Relaxed structures: Na2GaI3

In Na2GaI3, one I atom in 15 (site 1 of 2) was replaced by Cl, Se or Te. All runs used one cell of 30 atoms, in which the atoms and the lattice relaxed.

Na2GaI3 (C2/m), relaxed in SG4 (VASP):
{"group": "C2/m", "cell": {"a": 7.858, "b": 13.645, "c": 4.546, "beta": 125.32}, "sites": [["Ga", "2a", 0, 0, 0], ["I", "2d", 0, 0.5, 0.5], ["I", "4h", 0, 0.1677, 0.5], ["Na", "4g", 0, 0.334, 0]]}

Cl substituting for I (site 1 of 2) in Na2GaI3 (C2/m), 1 in 15, relaxed in HSE06 (our DFT code):
{"group": "C2/m", "cell": {"a": 15.248, "b": 13.848, "c": 11.264, "beta": 119.4}, "sites": [["Cl", "2d", 0, 0.5, 0.5], ["Ga", "2b", 0, 0.5, 0], ["Ga", "4i", 0.0988, 0, 0.3967], ["Ga", "4i", 0.1989, 0.5, 0.7927], ["I", "4h", 0, 0.1751, 0.5], ["I", "4i", 0.1056, 0, 0.9072], ["I", "4i", 0.1992, 0.5, 0.3042], ["I", "8j", 0.0997, 0.3292, 0.8982], ["I", "8j", 0.1984, 0.1721, 0.3019], ["Na", "4g", 0, 0.1666, 0], ["Na", "8j", 0.0917, 0.349, 0.4104], ["Na", "8j", 0.2015, 0.1663, 0.7996]]}

Cl substituting for I (site 1 of 2) in Na2GaI3 (C2/m), 1 in 15, relaxed in PBEsol (our DFT code):
{"group": "C2/m", "cell": {"a": 14.963, "b": 13.577, "c": 11.043, "beta": 119.55}, "sites": [["Cl", "2d", 0, 0.5, 0.5], ["Ga", "2b", 0, 0.5, 0], ["Ga", "4i", 0.0982, 0, 0.3961], ["Ga", "4i", 0.1985, 0.5, 0.7902], ["I", "4h", 0, 0.1715, 0.5], ["I", "4i", 0.106, 0, 0.9086], ["I", "4i", 0.1999, 0.5, 0.3041], ["I", "8j", 0.0999, 0.3322, 0.8976], ["I", "8j", 0.1975, 0.1714, 0.3025], ["Na", "4g", 0, 0.1671, 0], ["Na", "8j", 0.0919, 0.3489, 0.4108], ["Na", "8j", 0.2014, 0.166, 0.7999]]}

Cl substituting for I (site 1 of 2) in Na2GaI3 (C2/m), 1 in 15, relaxed in r2SCAN (our DFT code):
{"group": "C2/m", "cell": {"a": 15.162, "b": 13.78, "c": 11.194, "beta": 119.41}, "sites": [["Cl", "2d", 0, 0.5, 0.5], ["Ga", "2b", 0, 0.5, 0], ["Ga", "4i", 0.0992, 0, 0.397], ["Ga", "4i", 0.1999, 0.5, 0.7931], ["I", "4h", 0, 0.1749, 0.5], ["I", "4i", 0.1058, 0, 0.9079], ["I", "4i", 0.1995, 0.5, 0.3043], ["I", "8j", 0.1, 0.3297, 0.8982], ["I", "8j", 0.1979, 0.1724, 0.3021], ["Na", "4g", 0, 0.1667, 0], ["Na", "8j", 0.0914, 0.3496, 0.4106], ["Na", "8j", 0.2013, 0.166, 0.7994]]}

Cl substituting for I (site 1 of 2) in Na2GaI3 (C2/m), 1 in 15, relaxed in SG4 (VASP):
{"group": "C2/m", "cell": {"a": 14.965, "b": 13.578, "c": 11.042, "beta": 119.57}, "sites": [["Cl", "2d", 0, 0.5, 0.5], ["Ga", "2b", 0, 0.5, 0], ["Ga", "4i", 0.0985, 0, 0.3963], ["Ga", "4i", 0.1995, 0.5, 0.7912], ["I", "4h", 0, 0.1702, 0.5], ["I", "4i", 0.1056, 0, 0.9083], ["I", "4i", 0.2, 0.5, 0.3039], ["I", "8j", 0.1002, 0.3334, 0.8978], ["I", "8j", 0.1972, 0.1707, 0.3024], ["Na", "4g", 0, 0.1675, 0], ["Na", "8j", 0.0918, 0.3489, 0.4109], ["Na", "8j", 0.2013, 0.1661, 0.7997]]}

Se substituting for I (site 1 of 2) in Na2GaI3 (C2/m), 1 in 15, spin-polarized, relaxed in HSE06 (our DFT code):
{"group": "C2/m", "cell": {"a": 15.203, "b": 13.794, "c": 11.243, "beta": 119.94}, "sites": [["Ga", "2b", 0, 0.5, 0], ["Ga", "4i", 0.0935, 0, 0.3896], ["Ga", "4i", 0.1636, 0.5, 0.7418], ["I", "4h", 0, 0.1704, 0.5], ["I", "4i", 0.1105, 0, 0.9163], ["I", "4i", 0.2024, 0.5, 0.3043], ["I", "8j", 0.0992, 0.332, 0.8938], ["I", "8j", 0.2039, 0.1682, 0.2981], ["Na", "4g", 0, 0.1637, 0], ["Na", "8j", 0.0964, 0.3421, 0.4062], ["Na", "8j", 0.2004, 0.1629, 0.8028], ["Se", "2d", 0, 0.5, 0.5]]}

Se substituting for I (site 1 of 2) in Na2GaI3 (C2/m), 1 in 15, spin-polarized, relaxed in PBEsol (our DFT code):
{"group": "C2/m", "cell": {"a": 14.914, "b": 13.552, "c": 11.017, "beta": 120.21}, "sites": [["Ga", "2b", 0, 0.5, 0], ["Ga", "4i", 0.0919, 0, 0.3868], ["Ga", "4i", 0.1686, 0.5, 0.7487], ["I", "4h", 0, 0.1672, 0.5], ["I", "4i", 0.1144, 0, 0.9227], ["I", "4i", 0.2042, 0.5, 0.3064], ["I", "8j", 0.0999, 0.3343, 0.8952], ["I", "8j", 0.2014, 0.1677, 0.2988], ["Na", "4g", 0, 0.1655, 0], ["Na", "8j", 0.0955, 0.3436, 0.4074], ["Na", "8j", 0.2004, 0.1637, 0.8018], ["Se", "2d", 0, 0.5, 0.5]]}

Se substituting for I (site 1 of 2) in Na2GaI3 (C2/m), 1 in 15, spin-polarized, relaxed in r2SCAN (our DFT code):
{"group": "C2/m", "cell": {"a": 15.118, "b": 13.725, "c": 11.184, "beta": 119.79}, "sites": [["Ga", "2b", 0, 0.5, 0], ["Ga", "4i", 0.0934, 0, 0.3899], ["Ga", "4i", 0.1626, 0.5, 0.7399], ["I", "4h", 0, 0.1703, 0.5], ["I", "4i", 0.1084, 0, 0.9134], ["I", "4i", 0.2019, 0.5, 0.3035], ["I", "8j", 0.0995, 0.3322, 0.8942], ["I", "8j", 0.2034, 0.1686, 0.2983], ["Na", "4g", 0, 0.1641, 0], ["Na", "8j", 0.0967, 0.3417, 0.4056], ["Na", "8j", 0.2003, 0.1627, 0.8025], ["Se", "2d", 0, 0.5, 0.5]]}

Te substituting for I (site 1 of 2) in Na2GaI3 (C2/m), 1 in 15, spin-polarized, relaxed in HSE06 (our DFT code):
{"group": "C2/m", "cell": {"a": 15.291, "b": 13.886, "c": 11.276, "beta": 120.26}, "sites": [["Ga", "2b", 0, 0.5, 0], ["Ga", "4i", 0.094, 0, 0.3916], ["Ga", "4i", 0.1769, 0.5, 0.7644], ["I", "4h", 0, 0.168, 0.5], ["I", "4i", 0.1136, 0, 0.9213], ["I", "4i", 0.2052, 0.5, 0.3043], ["I", "8j", 0.1001, 0.3314, 0.8968], ["I", "8j", 0.201, 0.1698, 0.2971], ["Na", "4g", 0, 0.1648, 0], ["Na", "8j", 0.1, 0.3366, 0.4026], ["Na", "8j", 0.2001, 0.1642, 0.802], ["Te", "2d", 0, 0.5, 0.5]]}

Te substituting for I (site 1 of 2) in Na2GaI3 (C2/m), 1 in 15, spin-polarized, relaxed in PBEsol (our DFT code):
{"group": "C2/m", "cell": {"a": 15.004, "b": 13.616, "c": 11.061, "beta": 120.3}, "sites": [["Ga", "2b", 0, 0.5, 0], ["Ga", "4i", 0.0929, 0, 0.3899], ["Ga", "4i", 0.1794, 0.5, 0.7675], ["I", "4h", 0, 0.1657, 0.5], ["I", "4i", 0.1129, 0, 0.9207], ["I", "4i", 0.2056, 0.5, 0.3048], ["I", "8j", 0.1009, 0.3339, 0.8981], ["I", "8j", 0.2001, 0.1676, 0.2974], ["Na", "4g", 0, 0.1663, 0], ["Na", "8j", 0.0996, 0.337, 0.4025], ["Na", "8j", 0.1997, 0.1649, 0.8009], ["Te", "2d", 0, 0.5, 0.5]]}

Te substituting for I (site 1 of 2) in Na2GaI3 (C2/m), 1 in 15, spin-polarized, relaxed in r2SCAN (our DFT code):
{"group": "C2/m", "cell": {"a": 15.208, "b": 13.816, "c": 11.217, "beta": 120.13}, "sites": [["Ga", "2b", 0, 0.5, 0], ["Ga", "4i", 0.094, 0, 0.392], ["Ga", "4i", 0.1755, 0.5, 0.7622], ["I", "4h", 0, 0.1678, 0.5], ["I", "4i", 0.1113, 0, 0.918], ["I", "4i", 0.2046, 0.5, 0.3036], ["I", "8j", 0.1001, 0.3314, 0.8971], ["I", "8j", 0.2012, 0.1698, 0.2973], ["Na", "4g", 0, 0.1647, 0], ["Na", "8j", 0.1003, 0.3361, 0.4019], ["Na", "8j", 0.1998, 0.1639, 0.8019], ["Te", "2d", 0, 0.5, 0.5]]}
